Relaxed structures: BeSnPAs

In BeSnPAs, a fraction x of the Be atoms was replaced by Mg. Every composition used one cell of 8 atoms with 2 of these sites, and the atoms and the lattice relaxed.

BeSnPAs (Cc), relaxed in LAK (VASP):
{"group": "Cc", "cell": {"a": 7.884, "b": 7.884, "c": 6.83, "beta": 125.0}, "sites": [["As", "4a", 0.1448, 0.3483, 0.2503], ["Be", "4a", 0.4997, 0.3846, 0.5], ["P", "4a", 0.0934, 0.1007, 0.7497], ["Sn", "4a", 0.4868, 0.1291, 0]]}

BeSnPAs (Cc), relaxed in B3PW91 (VASP):
{"group": "Cc", "cell": {"a": 7.791, "b": 7.791, "c": 6.755, "beta": 124.95}, "sites": [["As", "4a", 0.1452, 0.3481, 0.2503], ["Be", "4a", 0.4994, 0.384, 0.5], ["P", "4a", 0.0931, 0.1001, 0.7498], ["Sn", "4a", 0.487, 0.1291, 0]]}

MgBeSn2P2As2 (P1), relaxed in PBEsol (our DFT code):
8
Lattice="4.018 -4.0185 -0.0273 4.014 4.0144 0.0031 -4.0024 0.0236 5.7745" pbc="T T T"
Mg 4.031 -3.102 -0.022
P 6.094 0.816 1.547
As 2.045 1.251 1.546
Sn 2.108 -1.021 2.871
Be 2.011 3.101 2.887
As -0.157 -1.023 4.214
P 0.275 3.027 4.207
Sn 0.116 1.047 5.765

MgBeSn2P2As2 (P1), relaxed in LAK (VASP):
8
Lattice="4.0811 -4.0818 -0.0244 4.0772 4.0778 0.0021 -4.0638 0.0209 5.8368" pbc="T T T"
Mg 4.089 -3.146 -0.02
Sn 4.184 1.044 -0.009
As 2.072 1.245 1.55
P 6.191 0.841 1.552
Sn 2.148 -1.044 2.904
Be 2.042 3.15 2.918
As -0.139 -1.042 4.272
P 0.265 3.079 4.267

MgBeSn2P2As2 (P1), relaxed in B3PW91 (VASP):
8
Lattice="4.0409 -4.0415 -0.0261 4.0373 4.0379 0.003 -4.0246 0.0226 5.7854" pbc="T T T"
Mg 4.054 -3.11 -0.022
P 6.123 0.832 1.544
As 2.062 1.234 1.543
Sn 2.122 -1.032 2.877
Be 2.023 3.113 2.893
As -0.14 -1.02 4.227
P 0.261 3.043 4.224
Sn 0.117 1.055 5.777

MgSnPAs (Cc), relaxed in LAK (VASP):
{"group": "Cc", "cell": {"a": 8.532, "b": 8.533, "c": 7.284, "beta": 125.58}, "sites": [["As", "4a", 0.3811, 0.3778, 0.2495], ["Mg", "4a", 0.2503, 0.3657, 0.4998], ["P", "4a", 0.382, 0.1225, 0.7506], ["Sn", "4a", 0.2619, 0.1214, 0.0001]]}

MgSnPAs (Cc), relaxed in B3PW91 (VASP):
{"group": "Cc", "cell": {"a": 8.488, "b": 8.489, "c": 7.214, "beta": 125.7}, "sites": [["As", "4a", 0.3825, 0.376, 0.2496], ["Mg", "4a", 0.2506, 0.3668, 0.4999], ["P", "4a", 0.3807, 0.1216, 0.7505], ["Sn", "4a", 0.2615, 0.1213, 0.0001]]}
